Relaxed structures: MgCdSSe

One point defect at a time was put into MgCdSSe: S-on-Se antisite; Cd vacancy; Mg-on-Cd antisite. The perfect cell has 32 atoms. Its lattice was held, and the atoms relaxed.

A neutral S-on-Se antisite in MgCdSSe (Pmm2), 32-atom cell, relaxed in PBEsol:
{"group": "Fmm2", "cell": {"a": 16.653, "b": 16.681, "c": 11.649}, "sites": [["Cd", "8d", 0.1212, 0, 0.8732], ["Cd", "8d", 0.1256, 0, 0.3689], ["Cd", "16e", 0.1245, 0.2493, 0.368], ["Mg", "8c", 0, 0.1202, 0.1269], ["Mg", "8c", 0, 0.1256, 0.6319], ["Mg", "16e", 0.2495, 0.1248, 0.6327], ["S", "4a", 0, 0, 0.0046], ["S", "16e", 0.1242, 0.1244, 0.2432], ["S", "16e", 0.1244, 0.1242, 0.7464], ["Se", "4a", 0, 0, 0.5047], ["Se", "8b", 0.25, 0.25, 0.0044], ["Se", "8c", 0, 0.2486, 0.0051], ["Se", "8d", 0.2489, 0, 0.0047]]}

A neutral Cd vacancy in MgCdSSe (Pmm2), 32-atom cell, relaxed in PBEsol:
{"group": "Fmm2", "cell": {"a": 16.653, "b": 16.681, "c": 11.649}, "sites": [["Cd", "4a", 0, 0, 0.008], ["Cd", "8b", 0.25, 0.25, 0.4952], ["Cd", "8c", 0, 0.2371, 0.4919], ["Cd", "8d", 0.2329, 0, 0.9666], ["Mg", "16e", 0.1141, 0.124, 0.7602], ["Mg", "16e", 0.1203, 0.1286, 0.2581], ["S", "8c", 0, 0.1178, 0.369], ["S", "8c", 0, 0.1278, 0.8903], ["S", "16e", 0.2473, 0.1272, 0.8614], ["Se", "8d", 0.0725, 0, 0.6333], ["Se", "8d", 0.1326, 0, 0.1342], ["Se", "16e", 0.1251, 0.2462, 0.6296]]}

A neutral Mg-on-Cd antisite in MgCdSSe (Pmm2), 32-atom cell, relaxed in PBEsol:
{"group": "Fmm2", "cell": {"a": 16.653, "b": 16.681, "c": 11.649}, "sites": [["Cd", "4a", 0, 0, 0.9937], ["Cd", "8b", 0.25, 0.25, 0.4935], ["Cd", "8c", 0, 0.2489, 0.4936], ["Cd", "8d", 0.2486, 0, 0.4947], ["Mg", "4a", 0, 0, 0.4922], ["Mg", "16e", 0.1245, 0.1249, 0.2572], ["Mg", "16e", 0.1249, 0.1243, 0.7565], ["S", "8c", 0, 0.1219, 0.3723], ["S", "8c", 0, 0.1255, 0.8701], ["S", "16e", 0.2499, 0.1248, 0.3695], ["Se", "8d", 0.1214, 0, 0.6271], ["Se", "8d", 0.1255, 0, 0.1293], ["Se", "16e", 0.125, 0.2499, 0.63]]}
